Trigonal HfTiNS from first principles

HfTiNS was built from HfTiCS (R3m) by replacing C by N.

Method
Structure relaxed by r2SCAN in a DFT program. Relaxed separately: the hybrid HSE06.

Computing times, on virtual CPUs of a shared AMD EPYC server
Method | k-points | One run
r2SCAN | 13×13×13 | 77 s on 1 CPU
r2SCAN+rVV10 | 13×13×13 | 53 s on 1 CPU
HSE06 | 11×11×11 | 47 s on 6 CPUs
HISS | 11×11×11 | 46 s on 6 CPUs
PBEsol+DMFT (w2dynamics) | 16×16×16 | not given
One run is the wall time to compute the 4-atom cell from scratch, at fixed geometry with those k-points, plus any analysis of its bands, orbitals and charges, which differs between methods. DMFT's k-points and times are for primitive cells, which can have fewer atoms, and one run covers its bands and all the iterations of its loop.

The formation energy's elemental references include the S8 molecule. The plasma energy is the unscreened one, from the bands' slopes on the Fermi surface, which was sampled on a fine grid of its own, and not on the k-mesh. It is not the plasmon's energy, which is shifted by transitions between bands. Among metals that have been measured, Drude fits to optical data mostly come within 10% of such values for simple and noble metals. They are up to about 40% lower for transition metals and their compounds, and lower still for strongly correlated ones. The mean over directions is a root mean square. Spin-orbit coupling can matter with Hf: in tests on metals with 5d elements, it lowered the plasma energy by 5% typically and 17% at most. The resistivity is only the part that phonons cause in a perfect, ordered crystal, by the Boltzmann equation with harmonic phonons and no thermal expansion. In tests, half of 74 compounds measured 1.1 to 2 times r2SCAN's value, or 1.2 to 2.1 times PBEsol's, in part from their defects. A quarter measured more, carbides often several times as much, and a few about a third less than was computed. Spin-orbit coupling is left out, and can matter with Hf: in tests with Ta, W, Re, Ir and Pt, leaving it out put the resistivity 4 to 36% low. With a mean free path under about 3 nm a real metal's resistivity begins to saturate. That is left out, and may be why PBEsol puts titanium's and vanadium's about 25% high. Vanadium's is 60% high in r2SCAN, which makes its coupling too strong. The mean over directions is the inverse of the mean conductivity, and is near a polycrystal's value. HSE06 tends to make a metal's bands too wide and its moments too large, so a GGA is often nearer to measurement.

Structure
The crystal is trigonal (R3m). Its primitive cell in extended XYZ format, in Å:
4
Lattice="1.6203 2.8064 0 -1.6203 2.8064 0 0 -1.871 5.8339" pbc="T T T"
N 0 1.871 1.291
S 0 0 4.027
Ti 0 3.742 2.322
Hf 0 0 0.01

Properties
Property | Method and value
Formation energy (eV/atom) | r2SCAN gives −1.692, HSE06 gives −1.589
Volume per atom (Å³) | r2SCAN gives 13.26, HSE06 gives 13.11
Resistivity from phonons at 300 K (mean over directions), in μΩ cm | r2SCAN gives 38.8
Drude plasma energy (mean over directions), in eV | r2SCAN gives 4.95

It has no band gap in r2SCAN, and the states at the Fermi level are mainly Ti d and Hf d. It has none in HSE06 or HISS either. PBEsol in a DFT program disagrees on the resistivity from phonons at 300 K (mean over directions), giving 28.4 μΩ cm. Dynamical mean-field theory (PBEsol+DMFT in w2dynamics; U = 4.6 eV and J = 0.57 eV on Ti d; a static U of 6 eV on N p and 3 eV on S p) describes the paramagnet at 600 K. Such results depend on U and J, and some true Mott insulators stay metals. The paramagnet is a Fermi liquid. It has a mass enhancement of 1.2 and no large unscreened d moment.

Stability
At 0 K, r2SCAN finds no imaginary vibration in a supercell of 500 atoms.